Relaxed structures: CaMgC2N4

Films of CaMgC2N4 with (010) faces were cut to different thicknesses. Each has the bulk's composition, and bare surfaces. Indices refer to the conventional cell of the ordered crystal (C2/m). The in-plane lattice was held at the bulk's, and all atoms relaxed.

The (010) surface of CaMgC2N4 (C2/m), 3.4 Å film, relaxed in PBEsol (VASP):
16
Lattice="6.0223 -0.0004 0 -1.9386 9.6374 0 0 0 14.7234" pbc="T T F"
N 0.872 3.509 6.338
N 3.212 6.128 6.338
C 1.194 2.327 6.465
C 2.889 7.31 6.465
N 1.492 1.143 6.615
N 2.592 8.494 6.615
Ca -0.969 4.819 6.751
Mg 3.011 0 7.293
Mg 2.042 4.818 7.431
Ca 0 0 7.972
N 3.561 3.675 8.108
N 0.523 5.962 8.108
C 3.859 2.491 8.259
C 0.225 7.146 8.259
N 4.181 1.309 8.385
N -0.097 8.328 8.385

The (010) surface of CaMgC2N4 (C2/m), 5.2 Å film, relaxed in PBEsol (VASP):
24
Lattice="6.0223 -0.0004 0 -1.9386 9.6374 0 0 0 16.4467" pbc="T T F"
N 1.406 1.156 6.462
C 1.205 2.375 6.532
Ca -0.969 4.819 6.519
C 2.878 7.262 6.532
N 2.678 8.481 6.462
N 0.977 3.584 6.625
N 3.107 6.053 6.625
Mg 3.011 0 6.768
Ca 0 0 8.223
N 3.979 1.199 8.223
C 3.937 2.427 8.223
N 3.911 3.653 8.223
Mg 2.042 4.818 8.223
N 0.172 5.984 8.223
C 0.146 7.21 8.223
N 0.104 8.438 8.223
Mg 3.011 0 9.679
N 0.977 3.584 9.822
N 3.107 6.053 9.822
C 1.205 2.375 9.915
Ca -0.969 4.819 9.928
C 2.878 7.262 9.915
N 1.406 1.156 9.985
N 2.678 8.481 9.985

The (010) surface of CaMgC2N4 (C2/m), 6.9 Å film, relaxed in PBEsol (VASP):
32
Lattice="6.0223 -0.0004 0 -1.9386 9.6374 0 0 0 18.1701" pbc="T T F"
N 1.44 1.141 6.494
C 1.225 2.358 6.507
N 0.982 3.566 6.542
Ca -0.969 4.819 6.53
N 3.102 6.071 6.542
C 2.859 7.279 6.507
N 2.643 8.496 6.494
Mg 3.011 0 7.007
Mg 2.042 4.818 7.975
Ca 0 0 8.083
N 3.895 3.644 8.168
N 0.189 5.993 8.168
C 3.924 2.419 8.29
C 0.16 7.218 8.29
N 3.966 1.194 8.415
N 0.118 8.443 8.415
N 1.087 3.624 9.755
N 2.997 6.013 9.755
C 1.13 2.399 9.88
C 2.954 7.238 9.88
N 1.158 1.174 10.002
N 2.925 8.463 10.002
Ca -0.969 4.819 10.087
Mg 3.011 0 10.195
Mg 2.042 4.818 11.163
Ca 0 0 11.64
N 4.071 1.252 11.628
N 0.012 8.385 11.628
C 3.828 2.46 11.663
N 3.613 3.677 11.676
N 0.471 5.96 11.676
C 0.256 7.177 11.663

The (010) surface of CaMgC2N4 (C2/m), 8.6 Å film, relaxed in PBEsol (VASP):
40
Lattice="6.0223 -0.0004 0 -1.9386 9.6374 0 0 0 19.8934" pbc="T T F"
N 1.43 1.146 6.436
N 2.654 8.491 6.436
C 1.216 2.359 6.544
Ca -0.969 4.819 6.514
C 2.868 7.278 6.544
N 0.97 3.561 6.671
N 3.113 6.076 6.671
Mg 3.011 0 6.883
Ca 0 0 8.099
C 3.919 2.409 8.248
N 3.907 3.634 8.162
Mg 2.042 4.818 8.167
N 0.177 6.003 8.162
C 0.164 7.228 8.248
N 3.946 1.181 8.331
N 0.137 8.456 8.331
Mg 3.011 0 9.947
N 1.143 1.197 9.947
C 1.154 2.433 9.947
N 1.163 3.669 9.947
Ca -0.969 4.819 9.947
N 2.921 5.968 9.947
C 2.93 7.204 9.947
N 2.941 8.44 9.947
N 3.946 1.181 11.562
C 3.919 2.409 11.646
C 0.164 7.228 11.646
N 0.137 8.456 11.562
N 3.907 3.634 11.731
Mg 2.042 4.818 11.727
N 0.177 6.003 11.731
Ca 0 0 11.794
Mg 3.011 0 13.01
N 0.97 3.561 13.223
N 3.113 6.076 13.223
C 1.216 2.359 13.349
C 2.868 7.278 13.349
Ca -0.969 4.819 13.38
N 1.43 1.146 13.457
N 2.654 8.491 13.457
